Relaxed structures: Ba2MnVO6

Biaxial strain was applied to Ba2MnVO6 in the (001) plane. Positive strain is tensile. The atoms and the rest of the lattice relaxed, so that the only stress is the imposed one.

Ba2MnVO6 (Pmm2), -3% biaxial strain in the (001) plane, spin-polarized, relaxed in PBEsol:
{"group": "Pmm2", "cell": {"a": 3.797, "b": 7.488, "c": 4.103}, "sites": [["Ba", "2h", 0.5, 0.2575, 0.4225], ["Mn", "1b", 0, 0.5, 0.929], ["O", "1a", 0, 0, 0.4601], ["O", "1b", 0, 0.5, 0.4316], ["O", "1c", 0.5, 0, 0.9264], ["O", "1d", 0.5, 0.5, 0.9272], ["O", "2g", 0, 0.2452, 0.934], ["V", "1a", 0, 0, 0.8926]]}

Ba2MnVO6 (Pmm2), -1.5% biaxial strain in the (001) plane, spin-polarized, relaxed in PBEsol:
{"group": "Pmm2", "cell": {"a": 3.856, "b": 7.604, "c": 4.039}, "sites": [["Ba", "2h", 0.5, 0.2577, 0.423], ["Mn", "1b", 0, 0.5, 0.9277], ["O", "1a", 0, 0, 0.4555], ["O", "1b", 0, 0.5, 0.4329], ["O", "1c", 0.5, 0, 0.9251], ["O", "1d", 0.5, 0.5, 0.9282], ["O", "2g", 0, 0.2432, 0.9353], ["V", "1a", 0, 0, 0.8939]]}

Ba2MnVO6 (Pmm2), +1.5% biaxial strain in the (001) plane, spin-polarized, relaxed in PBEsol:
{"group": "Pmm2", "cell": {"a": 3.973, "b": 7.836, "c": 3.943}, "sites": [["Ba", "2h", 0.5, 0.258, 0.4235], ["Mn", "1b", 0, 0.5, 0.9286], ["O", "1a", 0, 0, 0.449], ["O", "1b", 0, 0.5, 0.4332], ["O", "1c", 0.5, 0, 0.9217], ["O", "1d", 0.5, 0.5, 0.9282], ["O", "2g", 0, 0.2364, 0.9394], ["V", "1a", 0, 0, 0.8936]]}

Ba2MnVO6 (Pmm2), +3% biaxial strain in the (001) plane, spin-polarized, relaxed in PBEsol:
{"group": "Pmm2", "cell": {"a": 4.032, "b": 7.951, "c": 3.903}, "sites": [["Ba", "2h", 0.5, 0.2579, 0.4236], ["Mn", "1b", 0, 0.5, 0.9297], ["O", "1a", 0, 0, 0.4466], ["O", "1b", 0, 0.5, 0.4327], ["O", "1c", 0.5, 0, 0.9219], ["O", "1d", 0.5, 0.5, 0.9283], ["O", "2g", 0, 0.232, 0.9401], ["V", "1a", 0, 0, 0.8932]]}

Ba2MnVO6 (Pmm2), +3% biaxial strain in the (001) plane, other dimensions held, spin-polarized, relaxed in PBEsol:
{"group": "Pmm2", "cell": {"a": 4.032, "b": 7.951, "c": 3.993}, "sites": [["Ba", "2h", 0.5, 0.2593, 0.4209], ["Mn", "1b", 0, 0.5, 0.9284], ["O", "1a", 0, 0, 0.4555], ["O", "1b", 0, 0.5, 0.4334], ["O", "1c", 0.5, 0, 0.9239], ["O", "1d", 0.5, 0.5, 0.9279], ["O", "2g", 0, 0.2297, 0.9424], ["V", "1a", 0, 0, 0.8844]]}
